Relaxed structures: CrVSe4

Hydrostatic pressure was applied to CrVSe4. The atoms and the lattice relaxed at each pressure.

CrVSe4 (Imma), at 0.5 GPa, spin-polarized, relaxed in PBE:
{"group": "Imma", "cell": {"a": 6.855, "b": 7.303, "c": 9.96}, "sites": [["Cr", "4b", 0, 0, 0.5], ["Se", "8h", 0, 0.0008, 0.2486], ["Se", "8i", 0.2499, 0.25, 0.9997], ["V", "4c", 0.25, 0.25, 0.25]]}

CrVSe4 (Imma), at 1 GPa, spin-polarized, relaxed in PBE:
{"group": "Imma", "cell": {"a": 6.833, "b": 7.274, "c": 9.914}, "sites": [["Cr", "4b", 0, 0, 0.5], ["Se", "8h", 0, 0.0002, 0.2479], ["Se", "8i", 0.2489, 0.25, 0.001], ["V", "4d", 0.25, 0.25, 0.75]]}

CrVSe4 (Imma), at 2 GPa, spin-polarized, relaxed in PBE:
{"group": "Imma", "cell": {"a": 6.752, "b": 7.239, "c": 9.713}, "sites": [["Cr", "4b", 0, 0, 0.5], ["Se", "8h", 0, 0.0015, 0.2442], ["Se", "8i", 0.2476, 0.25, 0.0057], ["V", "4d", 0.25, 0.25, 0.75]]}
